Relaxed structures: HgZnOSe

In HgZnOSe, every Zn atom was replaced by Ca, Co or Cd. Each began in the structure of HgZnOSe, and the atoms and the lattice relaxed within its symmetry.

HgCdOSe (P3m1), unstable to distortion according to a learned potential, relaxed in PBEsol (VASP):
{"group": "P3m1", "cell": {"a": 3.901, "c": 6.68}, "sites": [["Cd", "1c", "2/3", "1/3", 0.9599], ["Hg", "1a", 0, 0, 0.5546], ["O", "1a", 0, 0, 0.8881], ["Se", "1c", "2/3", "1/3", 0.358]]}

HgCdOSe (P3m1), held on the lattice of HgZnOSe, relaxed in PBEsol (VASP):
{"group": "P3m1", "cell": {"a": 3.577, "c": 6.79}, "sites": [["Cd", "1c", "2/3", "1/3", 0.9723], ["Hg", "1a", 0, 0, 0.5661], ["O", "1a", 0, 0, 0.88], ["Se", "1c", "2/3", "1/3", 0.3422]]}
